Computed properties of Sr8Ir4Fe3Co (R3m)

This crystal was built from Sr2IrNi (R3m) by replacing Ni by Pt, then replacing 25% of the Pt by Co in an ordered pattern, then replacing Pt by Fe.

How was it computed?
Structure relaxed by PBEsol in the program Quantum ESPRESSO. Relaxed separately: the machine-learned potential SevenNet-0 and r2SCAN (VASP).

Computing times, on virtual CPUs of a shared Intel Xeon server
Method | k-points | One run
PBEsol (Quantum ESPRESSO) | 4×4×4 | 8.6 min on 16 CPUs
r2SCAN (VASP) | 4×4×4 | not given
SevenNet-0 | n/a | under 1 s on 1 CPU
PBEsol+DMFT (w2dynamics) | 6×6×6 | not given
One run is the wall time to compute the 16-atom cell from scratch, at fixed geometry with those k-points, plus any analysis of its bands, orbitals and charges, which differs between methods. DMFT's k-points and times are for primitive cells, which can have fewer atoms, and one run covers its bands and all the iterations of its loop.

The density of states is a broadened average over interpolated bands, and can be 20% or more from the value at the Fermi level itself. The spins were started parallel, and another order may lie lower.

Where are the atoms?
The crystal is trigonal (R3m). Its primitive cell in POSCAR format:
Sr8Ir4Fe3Co
1.0
-4.1279 7.1498 0
-4.1279 -7.1498 0
0 4.7665 8.0505
Co Fe Sr Ir
1 3 8 4
Direct
0.4153 0.0847 0.7541
0.4121 0.5833 0.7546
0.9167 0.0879 0.7546
0.9167 0.5833 0.7546
0.998 0.0036 0.0091
0.9968 0.5032 0.0097
0.4964 0.0036 0.0091
0.4964 0.502 0.0091
0.6669 0.332 0.4981
0.6669 0.8331 0.4981
0.1674 0.3326 0.4979
0.168 0.8331 0.4981
0.7464 0.2497 0.7529
0.749 0.751 0.7531
0.2503 0.2497 0.7529
0.2503 0.7536 0.7529

What does the calculation predict?
Method | Formation energy (eV/atom) | Spin moment per atom (μB) | Volume per atom (Å³) | Density of states within 0.4 eV of E_F (states/eV per atom)
PBEsol | −0.040 | 0.64 | 29.70 | 0.87
SevenNet-0 | −0.075 | n/a | 33.30 | n/a
r2SCAN | −0.148 | 0.69 | 31.03 | 0.64

It has no band gap in PBEsol. Dynamical mean-field theory (PBEsol+DMFT in w2dynamics; U = 7.3 eV and J = 0.88 eV on Co d; U = 6.6 eV and J = 0.82 eV on Fe d) describes the paramagnet at 600 K. Such results depend on U and J. The paramagnet is a bad metal, in which d electrons of Fe scatter too strongly to form quasiparticles, so it has no mass enhancement. It has unscreened d moments of up to 2.2 μB.

What is known of its stability?
At 0 K, SevenNet-0 finds almost no stiffness against one strain.